Relaxed structures: BaTiAs2

In BaTiAs2, every As atom was replaced by P, Sb or Bi. Each began in the structure of BaTiAs2, and the atoms and the lattice relaxed within its symmetry.

BaTiAs2 (Cmcm), unstable to distortion according to a learned potential, relaxed in PBEsol (VASP):
{"group": "Cmcm", "cell": {"a": 4.45, "b": 17.865, "c": 5.068}, "sites": [["As", "4c", 0, 0.2724, 0.25], ["As", "4c", 0, 0.4271, 0.75], ["Ba", "4c", 0, 0.0844, 0.75], ["Ti", "4c", 0, 0.2933, 0.75]]}

BaTiAs2 (Cmcm), unstable to distortion according to a learned potential, relaxed in SCAN+rVV10 (VASP):
{"group": "Cmcm", "cell": {"a": 4.447, "b": 18.294, "c": 5.125}, "sites": [["As", "4c", 0, 0.2715, 0.25], ["As", "4c", 0, 0.4241, 0.75], ["Ba", "4c", 0, 0.0839, 0.75], ["Ti", "4c", 0, 0.2941, 0.75]]}

BaTiP2 (Cmcm), unstable to distortion according to a learned potential, relaxed in PBEsol (VASP):
{"group": "Cmcm", "cell": {"a": 4.276, "b": 17.605, "c": 4.91}, "sites": [["Ba", "4c", 0, 0.0823, 0.75], ["P", "4c", 0, 0.2742, 0.25], ["P", "4c", 0, 0.4222, 0.75], ["Ti", "4c", 0, 0.2913, 0.75]]}

BaTiP2 (Cmcm), unstable to distortion according to a learned potential, relaxed in SCAN+rVV10 (VASP):
{"group": "Cmcm", "cell": {"a": 4.312, "b": 17.955, "c": 4.974}, "sites": [["Ba", "4c", 0, 0.083, 0.75], ["P", "4c", 0, 0.2714, 0.25], ["P", "4c", 0, 0.4208, 0.75], ["Ti", "4c", 0, 0.293, 0.75]]}

BaTiSb2 (Cmcm), relaxed in PBEsol (VASP):
{"group": "Cmcm", "cell": {"a": 4.94, "b": 18.085, "c": 5.358}, "sites": [["Ba", "4c", 0, 0.0918, 0.75], ["Sb", "4c", 0, 0.2655, 0.25], ["Sb", "4c", 0, 0.4409, 0.75], ["Ti", "4c", 0, 0.2966, 0.75]]}

BaTiSb2 (Cmcm), relaxed in SCAN+rVV10 (VASP):
{"group": "Cmcm", "cell": {"a": 4.937, "b": 18.432, "c": 5.388}, "sites": [["Ba", "4c", 0, 0.0909, 0.75], ["Sb", "4c", 0, 0.265, 0.25], ["Sb", "4c", 0, 0.4387, 0.75], ["Ti", "4c", 0, 0.2973, 0.75]]}

BaTiBi2 (Cmcm), relaxed in PBEsol (VASP):
{"group": "Cmcm", "cell": {"a": 5.046, "b": 18.522, "c": 5.507}, "sites": [["Ba", "4c", 0, 0.0933, 0.75], ["Bi", "4c", 0, 0.2653, 0.25], ["Bi", "4c", 0, 0.4419, 0.75], ["Ti", "4c", 0, 0.2975, 0.75]]}

BaTiBi2 (Cmcm), relaxed in SCAN+rVV10 (VASP):
{"group": "Cmcm", "cell": {"a": 5.029, "b": 18.805, "c": 5.515}, "sites": [["Ba", "4c", 0, 0.0912, 0.75], ["Bi", "4c", 0, 0.2664, 0.25], ["Bi", "4c", 0, 0.4391, 0.75], ["Ti", "4c", 0, 0.297, 0.75]]}

BaTiP2 (Cmcm), held on the lattice of BaTiAs2, relaxed in r2SCAN (VASP):
{"group": "Cmcm", "cell": {"a": 4.461, "b": 18.48, "c": 5.151}, "sites": [["Ba", "4c", 0, 0.0885, 0.75], ["P", "4c", 0, 0.2668, 0.25], ["P", "4c", 0, 0.4163, 0.75], ["Ti", "4c", 0, 0.2924, 0.75]]}

BaTiP2 (Cmcm), held on the lattice of BaTiAs2, relaxed in PBEsol (VASP):
{"group": "Cmcm", "cell": {"a": 4.45, "b": 17.865, "c": 5.068}, "sites": [["Ba", "4c", 0, 0.0873, 0.75], ["P", "4c", 0, 0.2676, 0.25], ["P", "4c", 0, 0.4198, 0.75], ["Ti", "4c", 0, 0.2914, 0.75]]}

BaTiP2 (Cmcm), held on the lattice of BaTiAs2, relaxed in SCAN+rVV10 (VASP):
{"group": "Cmcm", "cell": {"a": 4.446, "b": 18.299, "c": 5.126}, "sites": [["Ba", "4c", 0, 0.0874, 0.75], ["P", "4c", 0, 0.2671, 0.25], ["P", "4c", 0, 0.4173, 0.75], ["Ti", "4c", 0, 0.2921, 0.75]]}
